Computed properties of Ge5Sn7 (Cm)

This crystal was modelled from Ge5Si7 (Cm; itself made from Si by substitution) by replacing Si by Sn.

How was it computed?
We optimised the atoms and lattice with plane-wave PBEsol, keeping the symmetry. We then ran r2SCAN on the result. For comparison we relaxed it with the machine-learned potential PET-MAD-S 1.6.

Computing times, on virtual CPUs of a shared Intel Xeon (Granite Rapids) server
Method | k-points | One run
PBEsol | 8×5×8 | 3.3 min on 6 CPUs
r2SCAN | 8×5×8 | 4.7 min on 2 CPUs
PET-MAD-S 1.6 | n/a | under 1 s on 1 CPU
One run is the wall time to compute the 12-atom cell from scratch, at fixed geometry with those k-points, plus any analysis of its bands, orbitals and charges, which differs between methods.

The density of states is a broadened average over interpolated bands, and can be 20% or more from the value at the Fermi level itself.

Where are the atoms?
The crystal is monoclinic (Cm). Its primitive cell in POSCAR format:
Ge5Sn7
1.0
0 4.3553 0
-0.0031 0 7.1974
11.3306 -2.1777 -0.005
Sn Ge
7 5
Direct
0.8875 0.9456 0.7749
0.8891 0.5558 0.7783
0.4482 0.0832 0.8964
0.2182 0.9226 0.4364
0.7737 0.0838 0.5473
0.5596 0.9234 0.1192
0.1111 0.4259 0.2223
0.4491 0.4494 0.8981
0.7742 0.4524 0.5485
0.224 0.5522 0.448
0.5544 0.5525 0.1088
0.111 0.0532 0.2219

What does the calculation predict?
Property | Method and value
Formation energy (eV/atom) | PBEsol gives 0.070, PET-MAD-S 1.6 gives 0.068
Volume per atom (Å³) | PBEsol gives 29.60, PET-MAD-S 1.6 gives 30.20
Bulk modulus (GPa) | PET-MAD-S 1.6 gives 48
Density of states within 0.4 eV of E_F (states/eV per atom) | PBEsol gives 0.15, r2SCAN gives 0.10

It has no band gap in PBEsol, and the states at the Fermi level are mainly Sn p and Ge p.

What is known of its stability?
At 0 K, PET-MAD-S 1.6 finds no imaginary vibration in a supercell of 24 atoms. In PBEsol it is unstable against its elements.